Relaxed structures: Mg2Sc2Co

Hydrostatic pressure was applied to Mg2Sc2Co. The atoms and the lattice relaxed at each pressure.

Mg2Sc2Co (I4/mmm), spin-polarized, relaxed in LDA (Quantum ESPRESSO):
{"group": "I4/mmm", "cell": {"a": 3.075, "c": 19.732}, "sites": [["Co", "2a", 0, 0, 0], ["Mg", "4e", 0, 0, 0.1945], ["Sc", "4e", 0, 0, 0.425]]}

Mg2Sc2Co (I4/mmm), spin-polarized, relaxed in BEEF-vdW (VASP):
{"group": "I4/mmm", "cell": {"a": 3.18, "c": 19.878}, "sites": [["Co", "2a", 0, 0, 0], ["Mg", "4e", 0, 0, 0.1955], ["Sc", "4e", 0, 0, 0.4233]]}

Mg2Sc2Co (I4/mmm), spin-polarized, relaxed in LAK (VASP) (doubtful: it relaxed to a cell whose proportions differ from the given one's by over 8%):
{"group": "I4/mmm", "cell": {"a": 3.279, "c": 19.318}, "sites": [["Co", "2a", 0, 0, 0], ["Mg", "4e", 0, 0, 0.1976], ["Sc", "4e", 0, 0, 0.4204]]}

Mg2Sc2Co (I4/mmm), at 2 GPa, spin-polarized, relaxed in PBEsol (VASP):
{"group": "I4/mmm", "cell": {"a": 3.105, "c": 19.548}, "sites": [["Co", "2a", 0, 0, 0], ["Mg", "4e", 0, 0, 0.1953], ["Sc", "4e", 0, 0, 0.4236]]}

Mg2Sc2Co (I4/mmm), at 2 GPa, spin-polarized, relaxed in LDA (Quantum ESPRESSO):
{"group": "I4/mmm", "cell": {"a": 3.059, "c": 19.339}, "sites": [["Co", "2a", 0, 0, 0], ["Mg", "4e", 0, 0, 0.1951], ["Sc", "4e", 0, 0, 0.4239]]}

Mg2Sc2Co (I4/mmm), at 2 GPa, spin-polarized, relaxed in LAK (VASP):
{"group": "I4/mmm", "cell": {"a": 3.249, "c": 19.057}, "sites": [["Co", "2a", 0, 0, 0], ["Mg", "4e", 0, 0, 0.1982], ["Sc", "4e", 0, 0, 0.4195]]}

Mg2Sc2Co (I4/mmm), at 4 GPa, spin-polarized, relaxed in PBEsol (VASP):
{"group": "I4/mmm", "cell": {"a": 3.085, "c": 19.273}, "sites": [["Co", "2a", 0, 0, 0], ["Mg", "4e", 0, 0, 0.1958], ["Sc", "4e", 0, 0, 0.4228]]}

Mg2Sc2Co (I4/mmm), at 4 GPa, spin-polarized, relaxed in LDA (Quantum ESPRESSO):
{"group": "I4/mmm", "cell": {"a": 3.039, "c": 19.086}, "sites": [["Co", "2a", 0, 0, 0], ["Mg", "4e", 0, 0, 0.1956], ["Sc", "4e", 0, 0, 0.423]]}

Mg2Sc2Co (I4/mmm), at 4 GPa, spin-polarized, relaxed in LAK (VASP):
{"group": "I4/mmm", "cell": {"a": 3.22, "c": 18.854}, "sites": [["Co", "2a", 0, 0, 0], ["Mg", "4e", 0, 0, 0.1986], ["Sc", "4e", 0, 0, 0.419]]}

Mg2Sc2Co (I4/mmm), at 8 GPa, spin-polarized, relaxed in PBEsol (VASP):
{"group": "I4/mmm", "cell": {"a": 3.048, "c": 18.833}, "sites": [["Co", "2a", 0, 0, 0], ["Mg", "4e", 0, 0, 0.1965], ["Sc", "4e", 0, 0, 0.4215]]}

Mg2Sc2Co (I4/mmm), at 8 GPa, spin-polarized, relaxed in LDA (Quantum ESPRESSO):
{"group": "I4/mmm", "cell": {"a": 2.999, "c": 18.727}, "sites": [["Co", "2a", 0, 0, 0], ["Mg", "4e", 0, 0, 0.1963], ["Sc", "4e", 0, 0, 0.4217]]}

Mg2Sc2Co (I4/mmm), at 8 GPa, spin-polarized, relaxed in BEEF-vdW (VASP):
{"group": "I4/mmm", "cell": {"a": 3.092, "c": 18.833}, "sites": [["Co", "2a", 0, 0, 0], ["Mg", "4e", 0, 0, 0.1971], ["Sc", "4e", 0, 0, 0.4204]]}

Mg2Sc2Co (I4/mmm), at 8 GPa, spin-polarized, relaxed in LAK (VASP):
{"group": "I4/mmm", "cell": {"a": 3.175, "c": 18.43}, "sites": [["Co", "2a", 0, 0, 0], ["Mg", "4e", 0, 0, 0.1994], ["Sc", "4e", 0, 0, 0.4178]]}
